Relaxed structures: TiTa2W2Cr

A uniaxial stress strained TiTa2W2Cr along [100]. Positive strain is tensile. Indices refer to the conventional cell of the ordered crystal (C2/m). The atoms and the rest of the lattice relaxed, so that the only stress is the imposed one.

TiTa2W2Cr (C2/m), +1.2% uniaxial strain along [100], relaxed in PBEsol:
{"group": "C2/m", "cell": {"a": 8.806, "b": 5.172, "c": 5.075, "beta": 123.77}, "sites": [["Cr", "2b", 0, 0.5, 0], ["Ta", "4i", 0.1242, 0, 0.3718], ["Ti", "2d", 0, 0.5, 0.5], ["W", "4e", 0.25, 0.25, 0]]}

TiTa2W2Cr (C2/m), +2.4% uniaxial strain along [100], relaxed in PBEsol:
{"group": "C2/m", "cell": {"a": 8.911, "b": 5.153, "c": 5.083, "beta": 124.19}, "sites": [["Cr", "2b", 0, 0.5, 0], ["Ta", "4i", 0.1244, 0, 0.3714], ["Ti", "2d", 0, 0.5, 0.5], ["W", "4e", 0.25, 0.25, 0]]}

TiTa2W2Cr (C2/m), +3.6% uniaxial strain along [100], relaxed in PBEsol:
{"group": "C2/m", "cell": {"a": 8.983, "b": 5.134, "c": 5.09, "beta": 124.3}, "sites": [["Cr", "2b", 0, 0.5, 0], ["Ta", "4i", 0.1246, 0, 0.8782], ["Ti", "2d", 0, 0.5, 0.5], ["W", "4f", 0.25, 0.25, 0.5]]}

TiTa2W2Cr (C2/m), +3.6% uniaxial strain along [100], other dimensions held, relaxed in PBEsol:
{"group": "C2/m", "cell": {"a": 9.015, "b": 5.193, "c": 5.123, "beta": 124.28}, "sites": [["Cr", "2b", 0, 0.5, 0], ["Ta", "4i", 0.1243, 0, 0.371], ["Ti", "2d", 0, 0.5, 0.5], ["W", "4e", 0.25, 0.25, 0]]}
